Relaxed structures: CaYPd4Ga2

One point defect at a time was put into CaYPd4Ga2: Ca vacancy; Ga vacancy; Y-on-Ga antisite. The perfect cell has 32 atoms. Its lattice was held, and the atoms relaxed.

CaYPd4Ga2 (P-6m2), relaxed in PBEsol (VASP):
{"group": "P-6m2", "cell": {"a": 4.333, "c": 9.088}, "sites": [["Ca", "1a", 0, 0, 0], ["Ga", "2i", "2/3", "1/3", 0.2533], ["Pd", "2g", 0, 0, 0.3322], ["Pd", "2h", "1/3", "2/3", 0.1818], ["Y", "1d", "1/3", "2/3", 0.5]]}

A neutral Ca vacancy in CaYPd4Ga2 (P-6m2), 32-atom cell, relaxed in r2SCAN (VASP):
{"group": "P-6m2", "cell": {"a": 8.715, "c": 9.236}, "sites": [["Ca", "3j", 0.0017, 0.5008, 0], ["Ga", "2h", "1/3", "2/3", 0.2506], ["Ga", "6n", 0.3358, 0.1679, 0.2522], ["Pd", "2g", 0, 0, 0.3146], ["Pd", "2i", "2/3", "1/3", 0.1808], ["Pd", "6n", 0.0009, 0.5004, 0.3328], ["Pd", "6n", 0.1663, 0.3327, 0.1846], ["Y", "1f", "2/3", "1/3", 0.5], ["Y", "3k", 0.1628, 0.3256, 0.5]]}

A neutral Ca vacancy in CaYPd4Ga2 (P-6m2), 32-atom cell, relaxed in PBEsol (VASP):
{"group": "P-6m2", "cell": {"a": 8.666, "c": 9.088}, "sites": [["Ca", "3j", 0.0023, 0.5011, 0], ["Ga", "2h", "1/3", "2/3", 0.2511], ["Ga", "6n", 0.3349, 0.1674, 0.2505], ["Pd", "2g", 0, 0, 0.317], ["Pd", "2i", "2/3", "1/3", 0.1794], ["Pd", "6n", 0.0008, 0.5004, 0.3331], ["Pd", "6n", 0.1661, 0.3321, 0.182], ["Y", "1f", "2/3", "1/3", 0.5], ["Y", "3k", 0.163, 0.326, 0.5]]}

A neutral Ga vacancy in CaYPd4Ga2 (P-6m2), 32-atom cell, relaxed in r2SCAN (VASP):
{"group": "P3m1", "cell": {"a": 8.715, "c": 9.236}, "sites": [["Ca", "1c", "2/3", "1/3", 0.004], ["Ca", "3d", 0.1646, 0.3291, 0.001], ["Ga", "1a", 0, 0, 0.7454], ["Ga", "3d", 0.0002, 0.5001, 0.2517], ["Ga", "3d", 0.0011, 0.5005, 0.7465], ["Pd", "1b", "1/3", "2/3", 0.1764], ["Pd", "1b", "1/3", "2/3", 0.8175], ["Pd", "1c", "2/3", "1/3", 0.3347], ["Pd", "1c", "2/3", "1/3", 0.6684], ["Pd", "3d", 0.1669, 0.3338, 0.6684], ["Pd", "3d", 0.1673, 0.3346, 0.3322], ["Pd", "3d", 0.3328, 0.1664, 0.1876], ["Pd", "3d", 0.3342, 0.1671, 0.8147], ["Y", "1b", "1/3", "2/3", 0.495], ["Y", "3d", 0.3316, 0.1658, 0.4993]]}

A neutral Ga vacancy in CaYPd4Ga2 (P-6m2), 32-atom cell, relaxed in PBEsol (VASP):
{"group": "P3m1", "cell": {"a": 8.666, "c": 9.088}, "sites": [["Ca", "1c", "2/3", "1/3", 0.0039], ["Ca", "3d", 0.1643, 0.3286, 0.0011], ["Ga", "1a", 0, 0, 0.7454], ["Ga", "3d", 0.0001, 0.5001, 0.2515], ["Ga", "3d", 0.0009, 0.5005, 0.7465], ["Pd", "1b", "1/3", "2/3", 0.1757], ["Pd", "1b", "1/3", "2/3", 0.8192], ["Pd", "1c", "2/3", "1/3", 0.3347], ["Pd", "1c", "2/3", "1/3", 0.6676], ["Pd", "3d", 0.1668, 0.3336, 0.3328], ["Pd", "3d", 0.1669, 0.3338, 0.6679], ["Pd", "3d", 0.3316, 0.1658, 0.1861], ["Pd", "3d", 0.3342, 0.1671, 0.8164], ["Y", "1b", "1/3", "2/3", 0.4951], ["Y", "3d", 0.3313, 0.1656, 0.4992]]}

A neutral Y-on-Ga antisite in CaYPd4Ga2 (P-6m2), 32-atom cell, relaxed in r2SCAN (VASP):
{"group": "P3m1", "cell": {"a": 8.715, "c": 9.236}, "sites": [["Ca", "1c", "2/3", "1/3", 0.995], ["Ca", "3d", 0.1752, 0.3504, 0.9936], ["Ga", "1a", 0, 0, 0.7536], ["Ga", "3d", 0.5002, 0.0004, 0.2536], ["Ga", "3d", 0.5011, 0.0022, 0.747], ["Pd", "1b", "1/3", "2/3", 0.1822], ["Pd", "1b", "1/3", "2/3", 0.8093], ["Pd", "1c", "2/3", "1/3", 0.3436], ["Pd", "1c", "2/3", "1/3", 0.6739], ["Pd", "3d", 0.1654, 0.3308, 0.6651], ["Pd", "3d", 0.1716, 0.3432, 0.3369], ["Pd", "3d", 0.3309, 0.1654, 0.8247], ["Pd", "3d", 0.3522, 0.1761, 0.1746], ["Y", "1a", 0, 0, 0.2349], ["Y", "1b", "1/3", "2/3", 0.5041], ["Y", "3d", 0.3396, 0.1698, 0.5056]]}

A neutral Y-on-Ga antisite in CaYPd4Ga2 (P-6m2), 32-atom cell, relaxed in PBEsol (VASP):
{"group": "P3m1", "cell": {"a": 8.666, "c": 9.088}, "sites": [["Ca", "1c", "2/3", "1/3", 0.9954], ["Ca", "3d", 0.175, 0.35, 0.9943], ["Ga", "1a", 0, 0, 0.7537], ["Ga", "3d", 0.5003, 0.0005, 0.2541], ["Ga", "3d", 0.501, 0.0019, 0.7469], ["Pd", "1b", "1/3", "2/3", 0.1817], ["Pd", "1b", "1/3", "2/3", 0.8111], ["Pd", "1c", "2/3", "1/3", 0.3429], ["Pd", "1c", "2/3", "1/3", 0.6727], ["Pd", "3d", 0.1655, 0.331, 0.6648], ["Pd", "3d", 0.171, 0.342, 0.3373], ["Pd", "3d", 0.331, 0.1655, 0.8261], ["Pd", "3d", 0.3509, 0.1754, 0.1731], ["Y", "1a", 0, 0, 0.234], ["Y", "1b", "1/3", "2/3", 0.5033], ["Y", "3d", 0.3388, 0.1694, 0.5051]]}
